Relaxed structures: WCrB8

Biaxial strain was applied to WCrB8 in the (001) plane. Positive strain is tensile. Indices refer to the conventional cell of the ordered crystal (C2/m). The atoms and the rest of the lattice relaxed, so that the only stress is the imposed one.

WCrB8 (C2/m), +1.2% biaxial strain in the (001) plane, relaxed in PBE (VASP):
{"group": "C2/m", "cell": {"a": 7.564, "b": 2.961, "c": 7.408, "beta": 98.42}, "sites": [["B", "4i", 0.073, 0.5, 0.2403], ["B", "4i", 0.0731, 0, 0.722], ["B", "4i", 0.2317, 0, 0.5705], ["B", "4i", 0.2324, 0.5, 0.0838], ["Cr", "2d", 0, 0.5, 0.5], ["W", "2a", 0, 0, 0]]}

WCrB8 (C2/m), +2.4% biaxial strain in the (001) plane, relaxed in PBE (VASP):
{"group": "C2/m", "cell": {"a": 7.654, "b": 2.996, "c": 7.374, "beta": 98.48}, "sites": [["B", "4i", 0.0723, 0.5, 0.2397], ["B", "4i", 0.0728, 0, 0.7215], ["B", "4i", 0.2321, 0, 0.5707], ["B", "4i", 0.2324, 0.5, 0.0834], ["Cr", "2d", 0, 0.5, 0.5], ["W", "2a", 0, 0, 0]]}

WCrB8 (C2/m), +3.6% biaxial strain in the (001) plane, relaxed in PBE (VASP):
{"group": "C2/m", "cell": {"a": 7.744, "b": 3.031, "c": 7.34, "beta": 98.53}, "sites": [["B", "4i", 0.0716, 0.5, 0.2391], ["B", "4i", 0.0726, 0, 0.721], ["B", "4i", 0.2324, 0.5, 0.0833], ["B", "4i", 0.2325, 0, 0.571], ["Cr", "2d", 0, 0.5, 0.5], ["W", "2a", 0, 0, 0]]}

WCrB8 (C2/m), +3.6% biaxial strain in the (001) plane, other dimensions held, relaxed in PBE (VASP):
{"group": "C2/m", "cell": {"a": 7.744, "b": 3.031, "c": 7.45, "beta": 98.66}, "sites": [["B", "4i", 0.0719, 0.5, 0.2393], ["B", "4i", 0.0729, 0, 0.7218], ["B", "4i", 0.2322, 0.5, 0.0825], ["B", "4i", 0.2322, 0, 0.5708], ["Cr", "2d", 0, 0.5, 0.5], ["W", "2a", 0, 0, 0]]}
